Relaxed structures: Al2ZrO5

Shear strain was applied to Al2ZrO5 between [100] and [001]. The strain is the decrease of the right angle between them, in hundredths of a radian. Indices refer to the conventional cell of the ordered crystal (Cmcm). Only the atoms relaxed in the strained cells.

Al2ZrO5 (Cmcm), +1.12% shear strain between [100] and [001], relaxed in r2SCAN (VASP):
{"group": "C2/c", "cell": {"a": 3.632, "b": 9.538, "c": 10.29, "beta": 90.64}, "sites": [["Al", "8f", 0.0004, 0.1371, 0.9534], ["O", "4e", 0, 0.2199, 0.75], ["O", "8f", 0.0003, 0.3102, 0.0605], ["O", "8f", 0.0036, 0.0396, 0.1121], ["Zr", "4e", 0, 0.1873, 0.25]]}

Al2ZrO5 (Cmcm), +1.12% shear strain between [100] and [001], relaxed in PBEsol (VASP):
{"group": "C2/c", "cell": {"a": 3.646, "b": 9.56, "c": 10.221, "beta": 90.64}, "sites": [["Al", "8f", 0.0005, 0.1372, 0.9523], ["O", "4e", 0, 0.2192, 0.75], ["O", "8f", 0.0003, 0.3102, 0.0607], ["O", "8f", 0.0036, 0.0401, 0.113], ["Zr", "4e", 0, 0.1887, 0.25]]}

Al2ZrO5 (Cmcm), +2.25% shear strain between [100] and [001], relaxed in r2SCAN (VASP):
{"group": "C2/c", "cell": {"a": 3.632, "b": 9.538, "c": 10.29, "beta": 91.29}, "sites": [["Al", "8f", 0.0009, 0.1371, 0.9535], ["O", "4e", 0, 0.22, 0.75], ["O", "8f", 0.0007, 0.3103, 0.0604], ["O", "8f", 0.0073, 0.0396, 0.1122], ["Zr", "4e", 0, 0.1873, 0.25]]}

Al2ZrO5 (Cmcm), +2.25% shear strain between [100] and [001], relaxed in PBEsol (VASP):
{"group": "C2/c", "cell": {"a": 3.647, "b": 9.56, "c": 10.222, "beta": 91.29}, "sites": [["Al", "8f", 0.0009, 0.1372, 0.9523], ["O", "4e", 0, 0.2192, 0.75], ["O", "8f", 0.0006, 0.3102, 0.0607], ["O", "8f", 0.0074, 0.0401, 0.1131], ["Zr", "4e", 0, 0.1887, 0.25]]}

Al2ZrO5 (Cmcm), +3.38% shear strain between [100] and [001], relaxed in r2SCAN (VASP):
{"group": "C2/c", "cell": {"a": 3.633, "b": 9.538, "c": 10.291, "beta": 91.94}, "sites": [["Al", "8f", 0.0013, 0.1371, 0.9535], ["O", "4e", 0, 0.2201, 0.75], ["O", "8f", 0.001, 0.3103, 0.0604], ["O", "8f", 0.0109, 0.0396, 0.1122], ["Zr", "4e", 0, 0.1872, 0.25]]}

Al2ZrO5 (Cmcm), +3.38% shear strain between [100] and [001], relaxed in PBEsol (VASP):
{"group": "C2/c", "cell": {"a": 3.647, "b": 9.56, "c": 10.223, "beta": 91.94}, "sites": [["Al", "8f", 0.0014, 0.1372, 0.9524], ["O", "4e", 0, 0.2193, 0.75], ["O", "8f", 0.0009, 0.3103, 0.0606], ["O", "8f", 0.011, 0.0401, 0.1131], ["Zr", "4e", 0, 0.1886, 0.25]]}
